Relaxed structures: Mg3Y3IrPt2

One point defect at a time was put into Mg3Y3IrPt2: Mg vacancy; Ir interstitial; N interstitial. The perfect cell has 27 atoms. Its lattice was held, and the atoms relaxed.

Mg3Y3IrPt2 (P31m), relaxed in r2SCAN:
{"group": "P31m", "cell": {"a": 7.317, "c": 4.083}, "sites": [["Ir", "1a", 0, 0, 0.9993], ["Mg", "3c", 0, 0.758, 0.4998], ["Pt", "2b", "1/3", "2/3", 0.5003], ["Y", "3c", 0, 0.4048, 0.0002]]}

Mg3Y3IrPt2 (P31m), relaxed in PBEsol:
{"group": "P31m", "cell": {"a": 7.266, "c": 4.045}, "sites": [["Ir", "1a", 0, 0, 0.9993], ["Mg", "3c", 0, 0.7558, 0.4998], ["Pt", "2b", "1/3", "2/3", 0.5003], ["Y", "3c", 0, 0.4042, 0.0002]]}

Mg3Y3IrPt2 (P31m), relaxed in r2SCAN+rVV10:
{"group": "P31m", "cell": {"a": 7.298, "c": 4.06}, "sites": [["Ir", "1a", 0, 0, 0.9993], ["Mg", "3c", 0, 0.7575, 0.4998], ["Pt", "2b", "1/3", "2/3", 0.5003], ["Y", "3c", 0, 0.4052, 0.0002]]}

A neutral Mg vacancy in Mg3Y3IrPt2 (P31m), 27-atom cell, relaxed in r2SCAN:
26
Lattice="3.6585 -6.3368 -4.0832 -7.3171 0 -4.0832 3.6585 6.3368 -4.0832" pbc="T T T"
Mg 0.863 -1.555 -10.18
Mg -1.759 0 -10.215
Mg 0.863 1.555 -10.18
Y -1.508 -2.566 -8.165
Ir -0.022 0 -8.169
Y 2.989 0 -8.222
Y -1.508 2.566 -8.165
Pt 3.671 -2.13 -6.168
Pt 3.671 2.13 -6.168
Pt -0.102 -4.123 -6.081
Pt -3.659 -2.108 -6.115
Mg 0.897 -1.522 -6.141
Mg -1.779 0 -6.137
Mg 0.897 1.522 -6.141
Pt -3.659 2.108 -6.115
Pt -0.102 4.123 -6.081
Y 2.175 -3.845 -4.156
Y 2.175 3.845 -4.156
Ir 0.084 0 -4.114
Y 2.963 0 -4.121
Y -1.497 -2.479 -4.018
Ir -7.188 0 -4.049
Y -4.324 0 -3.982
Y -1.497 2.479 -4.018
Mg 0.913 -1.504 -2.053
Mg 0.913 1.504 -2.053

A neutral Mg vacancy in Mg3Y3IrPt2 (P31m), 27-atom cell, relaxed in PBEsol:
26
Lattice="3.6331 -6.2928 -4.0453 -7.2662 0 -4.0453 3.6331 6.2928 -4.0453" pbc="T T T"
Mg 0.864 -1.551 -10.095
Mg -1.76 0 -10.12
Mg 0.864 1.551 -10.095
Y -1.489 -2.541 -8.086
Ir -0.013 0 -8.093
Y 2.966 0 -8.144
Y -1.489 2.541 -8.086
Pt -3.632 -2.097 -6.063
Pt 3.646 -2.109 -6.106
Mg 0.896 -1.52 -6.073
Mg -1.778 0 -6.076
Mg 0.896 1.52 -6.073
Pt -3.632 2.097 -6.063
Pt 3.646 2.109 -6.106
Pt -0.091 -4.105 -6.026
Pt -0.091 4.105 -6.026
Y 2.159 -3.827 -4.121
Ir 0.061 0 -4.055
Y 2.935 0 -4.076
Y 2.159 3.827 -4.121
Y -1.492 -2.464 -3.98
Ir -7.157 0 -4.031
Y -4.294 0 -3.953
Y -1.492 2.464 -3.98
Mg 0.914 -1.518 -2.036
Mg 0.914 1.518 -2.036

A neutral Mg vacancy in Mg3Y3IrPt2 (P31m), 27-atom cell, relaxed in r2SCAN+rVV10:
26
Lattice="3.6492 -6.3207 -4.0604 -7.2985 0 -4.0604 3.6492 6.3207 -4.0604" pbc="T T T"
Mg -1.756 0 -10.16
Mg 0.863 -1.552 -10.126
Mg 0.863 1.552 -10.126
Y 2.984 0 -8.177
Y -1.504 -2.558 -8.121
Ir -0.021 0 -8.124
Y -1.504 2.558 -8.121
Pt -3.649 -2.104 -6.083
Pt 3.661 -2.122 -6.133
Mg 0.895 -1.518 -6.102
Mg -1.776 0 -6.102
Mg 0.895 1.518 -6.102
Pt -3.649 2.104 -6.083
Pt 3.661 2.122 -6.133
Pt -0.101 -4.113 -6.046
Pt -0.101 4.113 -6.046
Y 2.169 -3.838 -4.136
Ir 0.075 0 -4.081
Y 2.957 0 -4.097
Y 2.169 3.838 -4.136
Y -1.499 -2.472 -3.992
Ir -7.172 0 -4.033
Y -4.308 0 -3.96
Y -1.499 2.472 -3.992
Mg 0.916 -1.507 -2.043
Mg 0.916 1.507 -2.043

A neutral Ir interstitial in Mg3Y3IrPt2 (P31m), 27-atom cell, relaxed in r2SCAN:
{"group": "R3", "cell": {"a": 12.674, "c": 12.25}, "sites": [["Ir", "3a", 0, 0, 0.3142], ["Ir", "9b", 0.0023, 0.6669, 0.6612], ["Mg", "9b", 0.0738, 0.8394, 0.1728], ["Mg", "9b", 0.0749, 0.8293, 0.4916], ["Mg", "9b", 0.0792, 0.8262, 0.8237], ["Pt", "3a", 0, 0, 0.1096], ["Pt", "3a", 0, 0, 0.5231], ["Pt", "3a", 0, 0, 0.8234], ["Pt", "9b", 0.0015, 0.3379, 0.4968], ["Y", "9b", 0.1756, 0.4337, 0.0047], ["Y", "9b", 0.1961, 0.465, 0.3304], ["Y", "9b", 0.2008, 0.4618, 0.6509]]}

A neutral Ir interstitial in Mg3Y3IrPt2 (P31m), 27-atom cell, relaxed in PBEsol:
{"group": "R3", "cell": {"a": 12.586, "c": 12.136}, "sites": [["Ir", "3a", 0, 0, 0.9684], ["Ir", "9b", 0.0006, 0.6647, 0.9957], ["Mg", "9b", 0.0734, 0.8415, 0.8402], ["Mg", "9b", 0.076, 0.8308, 0.158], ["Mg", "9b", 0.0791, 0.8284, 0.4938], ["Pt", "3a", 0, 0, 0.1826], ["Pt", "3a", 0, 0, 0.496], ["Pt", "3a", 0, 0, 0.7616], ["Pt", "9b", 0.0003, 0.3369, 0.1644], ["Y", "9b", 0.1777, 0.4349, 0.6736], ["Y", "9b", 0.1958, 0.455, 0.3184], ["Y", "9b", 0.198, 0.4667, 0.9975]]}

A neutral Ir interstitial in Mg3Y3IrPt2 (P31m), 27-atom cell, relaxed in r2SCAN+rVV10:
{"group": "R3", "cell": {"a": 12.641, "c": 12.181}, "sites": [["Ir", "3a", 0, 0, 0.9801], ["Ir", "9b", 0.0022, 0.6671, 0.3281], ["Mg", "9b", 0.0737, 0.8397, 0.8395], ["Mg", "9b", 0.0749, 0.8298, 0.1582], ["Mg", "9b", 0.0791, 0.8267, 0.4906], ["Pt", "3a", 0, 0, 0.19], ["Pt", "3a", 0, 0, 0.4905], ["Pt", "3a", 0, 0, 0.7746], ["Pt", "9b", 0.0011, 0.3376, 0.1635], ["Y", "9b", 0.1759, 0.4338, 0.6714], ["Y", "9b", 0.1958, 0.4646, 0.9973], ["Y", "9b", 0.2, 0.4609, 0.3175]]}

A neutral N interstitial in Mg3Y3IrPt2 (P31m), 27-atom cell, relaxed in r2SCAN:
28
Lattice="3.6585 -6.3368 -4.0832 -7.3171 0 -4.0832 3.6585 6.3368 -4.0832" pbc="T T T"
Mg 0.874 1.552 -10.256
Mg 0.858 -1.517 -10.212
Mg -1.777 0.005 -10.212
Y -1.483 -2.53 -8.154
Y 2.933 0.023 -8.177
Ir 0.017 0.069 -8.165
Y -1.48 2.571 -8.177
Pt 0.027 -4.237 -6.171
Pt -3.716 -2.076 -6.171
Pt 3.72 2.112 -6.196
Pt -0.065 4.297 -6.196
Mg 0.855 -1.535 -6.121
Mg -1.791 -0.007 -6.121
Mg 0.895 1.589 -6.142
Pt 3.613 -1.969 -6.007
Pt -3.546 2.164 -6.007
Ir 3.664 -6.288 -4.102
Y 2.166 -3.746 -4.099
Y -1.549 -2.644 -4.141
Ir -0.101 -0.135 -4.084
Y -4.361 0.022 -4.099
Y 2.84 0.204 -4.054
N 0.976 1.729 -4.053
Y -1.278 2.581 -4.054
Y 2.089 3.658 -4.051
Mg 0.812 -1.553 -2.048
Mg -1.785 -0.054 -2.048
Mg 0.907 1.61 -1.971

A neutral N interstitial in Mg3Y3IrPt2 (P31m), 27-atom cell, relaxed in PBEsol:
28
Lattice="3.6331 -6.2928 -4.0453 -7.2662 0 -4.0453 3.6331 6.2928 -4.0453" pbc="T T T"
Mg 0.861 -1.522 -10.121
Mg -1.782 0.004 -10.121
Y -1.466 -2.501 -8.074
Y 2.912 0.016 -8.106
Ir 0.013 0.061 -8.1
Y -1.475 2.55 -8.107
Mg -2.756 -4.735 -6.116
Pt 0.024 -4.205 -6.113
Pt -3.687 -2.062 -6.114
Mg 0.86 -1.53 -6.065
Mg -1.789 0 -6.066
Mg 0.892 1.585 -6.107
Pt 3.681 2.097 -6.145
Pt -0.058 4.256 -6.145
Pt 3.59 -1.965 -5.944
Pt -3.53 2.146 -5.945
Ir 3.634 -6.253 -4.055
Y 2.146 -3.722 -4.058
Y -1.534 -2.618 -4.105
Y -4.33 0.017 -4.058
Ir -0.089 -0.115 -4.043
Y 2.826 0.203 -4.015
N 0.967 1.713 -4.014
Y -1.271 2.569 -4.014
Y 2.074 3.631 -4.016
Mg 0.817 -1.549 -2.025
Mg -1.784 -0.048 -2.025
Mg 0.908 1.611 -1.929

A neutral N interstitial in Mg3Y3IrPt2 (P31m), 27-atom cell, relaxed in r2SCAN+rVV10:
28
Lattice="3.6492 -6.3207 -4.0604 -7.2985 0 -4.0604 3.6492 6.3207 -4.0604" pbc="T T T"
Mg 0.858 -1.515 -10.154
Mg -1.775 0.005 -10.154
Y -1.479 -2.523 -8.108
Y 2.929 0.023 -8.133
Ir 0.018 0.071 -8.121
Y -1.479 2.568 -8.133
Pt 3.707 2.107 -6.16
Pt -0.062 4.283 -6.16
Mg -2.776 -4.769 -6.14
Pt 0.029 -4.227 -6.139
Pt -3.708 -2.069 -6.139
Mg 0.855 -1.532 -6.089
Mg -1.788 -0.006 -6.089
Mg 0.893 1.587 -6.111
Pt 3.605 -1.964 -5.971
Pt -3.537 2.159 -5.971
Ir 3.653 -6.276 -4.077
Y 2.156 -3.735 -4.075
Y -1.547 -2.64 -4.12
Ir -0.101 -0.135 -4.062
Y -4.346 0.019 -4.075
Y 2.837 0.201 -4.03
N 0.973 1.724 -4.029
Y -1.278 2.577 -4.03
Y 2.086 3.652 -4.027
Mg 0.81 -1.55 -2.036
Mg -1.781 -0.054 -2.036
Mg 0.905 1.607 -1.954
